Relaxed structures: AgBiCr2O8

In AgBiCr2O8, a fraction x of the Cr atoms was replaced by Mo. Every composition used one cell of 12 atoms with 2 of these sites, and the atoms and the lattice relaxed.

AgBiCrMoO8 (I-4), relaxed in PBEsol (GPAW):
{"group": "I-4", "cell": {"a": 5.138, "c": 11.558}, "sites": [["Ag", "2c", 0, 0.5, 0.25], ["Bi", "2b", 0, 0, 0.5], ["Cr", "2a", 0, 0, 0], ["Mo", "2d", 0, 0.5, 0.75], ["O", "8g", 0.1374, 0.2467, 0.6658], ["O", "8g", 0.1462, 0.7717, 0.0787]]}
